Orthorhombic LuTiFe11C from first principles

The starting structure is Materials Project mp-1222300.

Method
VASP relaxed the atoms and the lattice in PBE, with PBE PAW potentials (C, Ti_pv, Fe_pv, Lu_3), a 520 eV cutoff, Gaussian smearing of 0.1 eV and 6×6×6 k-points along the computed cell's own vectors. The spins are collinear and spin–orbit coupling is left out, so no moment has an orbital part. An atom's moment is the part within a sphere round it, so the atoms' moments needn't add up to the cell's. In a test, such moments on V to Ni lay typically 0.2 to 0.4 μB from measured ordered moments.

Computing times, on virtual CPUs of a shared Intel Xeon server
Method | k-points | Work | Runs | Total CPU time
PBE (VASP) | 6×6×6 | 1 cell of 14 atoms, relaxed | 5 | 70 h
A total includes any relaxation, mostly from another method's geometry, and further runs for band edges, spin states, other properties or references, whose cells and meshes can differ.

The PBE formation energy is against the pure elements, each relaxed by the same method, and has no fitted corrections. In a test on known compounds, such values lay typically 0.05 eV per atom from measured enthalpies, and over 0.18 in one case of ten. It doesn't show whether the crystal is stable against other compounds.

Structure
The crystal is orthorhombic (Imm2). Its 14-atom cell in JSON:
{"lattice_angstrom": [[-2.3829, 4.2623, 4.2351], [2.3829, -4.2623, 4.2351], [2.3829, 4.2623, -4.2351]], "species": ["C", "Ti", "Fe", "Fe", "Fe", "Fe", "Fe", "Fe", "Fe", "Fe", "Fe", "Fe", "Fe", "Lu"], "fractional": [[0.0017, 0.5017, 0.5], [0.6335, 0.6335, 0.0], [0.2242, 0.7242, 0.5], [0.7784, 0.2784, 0.5], [0.7782, 0.4978, 0.2804], [0.2173, 0.4978, 0.7196], [0.4995, 0.5005, 0.4983], [0.4995, 0.0012, 0.999], [0.0022, 0.5005, 0.001], [0.0022, 0.0012, 0.5017], [0.3551, 0.3551, 0.0], [0.3575, 0.9998, 0.3577], [0.6421, 0.9998, 0.6423], [0.0087, 0.0087, 0.0]]}

Spin moments in μB, in the same order of atoms:
PBE: −0.12 −0.82 1.76 1.71 1.75 1.75 2.16 2.16 2.16 2.16 2.24 2.54 2.54 −0.32

Results
Net spin moment of the 14-atom cell: PBE gives 21.10 μB
Formation energy: PBE gives −0.110 eV/atom
Volume: PBE gives 12.29 Å³ per atom

In PBE the state given has antiparallel spins that don't cancel, and no gap or one of under 0.1 eV. Its spins started with sizes of 3 μB on Fe. The crystal was first relaxed from a start with parallel spins, and one other pattern of signs was then tried at that geometry. That ended with much the same moments as the first. An order that wasn't tried may lie lower. The relaxation kept the symmetry of the atoms and their starting spins. Any distortions of under 0.02 Å were then averaged out.